In2Ga3N5 (R3m)

In2Ga3N5 was modelled from In2Ga3P5 (R3m; itself made from GaP by substitution) by replacing P by N.

Method
The geometry is from PBEsol (our DFT code, 420 eV cutoff) under symmetry constraints. Single-point runs followed with the hybrid r2SCAN0 (our DFT code) and r2SCAN+rVV10 (VASP). Values from the machine-learned potential PET-OMat-S follow a separate relaxation.

Computing times, on virtual CPUs of a shared Intel Xeon (Granite Rapids) server
Method | k-points | One run
PBEsol (our DFT code) | 8×8×8 | 87 s on 1 CPU
r2SCAN+rVV10 (VASP) | 8×8×8 | not given
r2SCAN0 (our DFT code) | 4×4×4 | 3.4 min on 2 CPUs
PET-OMat-S | n/a | under 1 s on 1 CPU
One run is the wall time to compute the 10-atom cell from scratch, at fixed geometry with those k-points, plus any analysis of its bands, orbitals and charges, which differs between methods.

Structure
The crystal is trigonal (R3m). Its primitive cell in POSCAR format:
In2Ga3N5
1.0
1.6564 2.869 0
-1.6564 2.869 0
0 -1.9127 13.6576
N Ga In
5 3 2
Direct
0.9571 0.9571 0.8714
0.5509 0.5509 0.6526
0.1435 0.1435 0.4305
0.7479 0.7479 0.2437
0.3522 0.3522 0.0566
0.004 0.004 0.0119
0.7954 0.7954 0.3861
0.3996 0.3996 0.1989
0.6029 0.6029 0.8088
0.1964 0.1964 0.5893

In has 4 N at 2.09 to 2.17 Å; Ga has 4 N at 1.92 to 2.01 Å.

Properties
Band gap (eV): PBEsol gives 0.18, r2SCAN0 gives 2.17, r2SCAN+rVV10 gives 0.49
Formation energy (eV/atom): PBEsol gives −0.271, PET-OMat-S gives −0.224
Volume per atom (Å³): PBEsol gives 12.98, PET-OMat-S gives 13.46
Bulk modulus (GPa): PBEsol gives 160, PET-OMat-S gives 140
Shear modulus (GPa): PBEsol gives 74, PET-OMat-S gives 77
Highest TO phonon at Γ (cm⁻¹): PBEsol gives 698, PET-OMat-S gives 665

The PBEsol gap is so narrow that the bands may be crossed or inverted. The tight-binding model GFN1-xTB disagrees on the shear modulus, giving 41 GPa.

Stability
At 0 K, PBEsol finds no imaginary vibration at the zone centre.